Relaxed structures: Ba3IrC3N3

In Ba3IrC3N3, one Ir atom in 4 was replaced by Rh or Pd. All runs used one cell of 40 atoms, in which the atoms and the lattice relaxed.

Ba3IrC3N3 (P63/m), relaxed in r2SCAN+rVV10:
{"group": "P6_3/m", "cell": {"a": 9.223, "c": 5.763}, "sites": [["Ba", "6h", 0.0712, 0.3757, 0.25], ["C", "6h", 0.1473, 0.4475, 0.75], ["Ir", "2d", "1/3", "2/3", 0.75], ["N", "6h", 0.0297, 0.3024, 0.75]]}

Rh substituting for Ir in Ba3IrC3N3 (P63/m), 1 in 4, relaxed in r2SCAN:
{"group": "P-6", "cell": {"a": 9.267, "c": 11.599}, "sites": [["Ba", "3j", 0.0435, 0.4032, 0], ["Ba", "3k", 0.0427, 0.4049, 0.5], ["Ba", "6l", 0.2918, 0.2624, 0.2505], ["C", "3j", 0.2191, 0.1873, 0], ["C", "3k", 0.2184, 0.1856, 0.5], ["C", "6l", 0.115, 0.4809, 0.25], ["Ir", "1b", 0, 0, 0.5], ["Ir", "2h", "1/3", "2/3", 0.2501], ["N", "3j", 0.3627, 0.3044, 0], ["N", "3k", 0.3625, 0.3031, 0.5], ["N", "6l", 0.3926, 0.0291, 0.25], ["Rh", "1a", 0, 0, 0]]}

Rh substituting for Ir in Ba3IrC3N3 (P63/m), 1 in 4, relaxed in PBEsol:
{"group": "P-6", "cell": {"a": 9.189, "c": 11.43}, "sites": [["Ba", "3j", 0.0437, 0.4019, 0], ["Ba", "3k", 0.0424, 0.4035, 0.5], ["Ba", "6l", 0.2915, 0.2637, 0.2505], ["C", "3j", 0.2197, 0.1881, 0], ["C", "3k", 0.2196, 0.1868, 0.5], ["C", "6l", 0.1138, 0.4797, 0.25], ["Ir", "1b", 0, 0, 0.5], ["Ir", "2h", "1/3", "2/3", 0.2502], ["N", "3j", 0.3647, 0.308, 0], ["N", "3k", 0.3655, 0.3062, 0.5], ["N", "6l", 0.392, 0.0319, 0.2499], ["Rh", "1a", 0, 0, 0]]}

Pd substituting for Ir in Ba3IrC3N3 (P63/m), 1 in 4, relaxed in r2SCAN:
{"group": "P-6", "cell": {"a": 9.302, "c": 11.599}, "sites": [["Ba", "3j", 0.0393, 0.3987, 0], ["Ba", "3k", 0.041, 0.4013, 0.5], ["Ba", "6l", 0.3029, 0.2702, 0.2546], ["C", "3j", 0.2221, 0.1943, 0], ["C", "3k", 0.2162, 0.1871, 0.5], ["C", "6l", 0.1181, 0.4779, 0.2489], ["Ir", "1b", 0, 0, 0.5], ["Ir", "2h", "1/3", "2/3", 0.2482], ["N", "3j", 0.3623, 0.3109, 0], ["N", "3k", 0.359, 0.307, 0.5], ["N", "6l", 0.3839, 0.0249, 0.2495], ["Pd", "1a", 0, 0, 0]]}

Pd substituting for Ir in Ba3IrC3N3 (P63/m), 1 in 4, relaxed in PBEsol:
{"group": "P-6", "cell": {"a": 9.216, "c": 11.428}, "sites": [["Ba", "3j", 0.0392, 0.3971, 0], ["Ba", "3k", 0.0413, 0.4001, 0.5], ["Ba", "6l", 0.3036, 0.2717, 0.2545], ["C", "3j", 0.2227, 0.1946, 0], ["C", "3k", 0.2178, 0.1882, 0.5], ["C", "6l", 0.1164, 0.4769, 0.2488], ["Ir", "1b", 0, 0, 0.5], ["Ir", "2h", "1/3", "2/3", 0.2481], ["N", "3j", 0.3649, 0.3137, 0], ["N", "3k", 0.3625, 0.3102, 0.5], ["N", "6l", 0.3863, 0.0292, 0.2495], ["Pd", "1a", 0, 0, 0]]}

Pd substituting for Ir in Ba3IrC3N3 (P63/m), 1 in 4, relaxed in r2SCAN+rVV10:
{"group": "P-6", "cell": {"a": 9.261, "c": 11.538}, "sites": [["Ba", "3j", 0.0392, 0.3982, 0], ["Ba", "3k", 0.0412, 0.4011, 0.5], ["Ba", "6l", 0.3026, 0.2705, 0.2545], ["C", "3j", 0.2226, 0.1948, 0], ["C", "3k", 0.217, 0.1875, 0.5], ["C", "6l", 0.1174, 0.4774, 0.2488], ["Ir", "1b", 0, 0, 0.5], ["Ir", "2h", "1/3", "2/3", 0.248], ["N", "3j", 0.3637, 0.3114, 0], ["N", "3k", 0.3603, 0.3079, 0.5], ["N", "6l", 0.3844, 0.0264, 0.2494], ["Pd", "1a", 0, 0, 0]]}
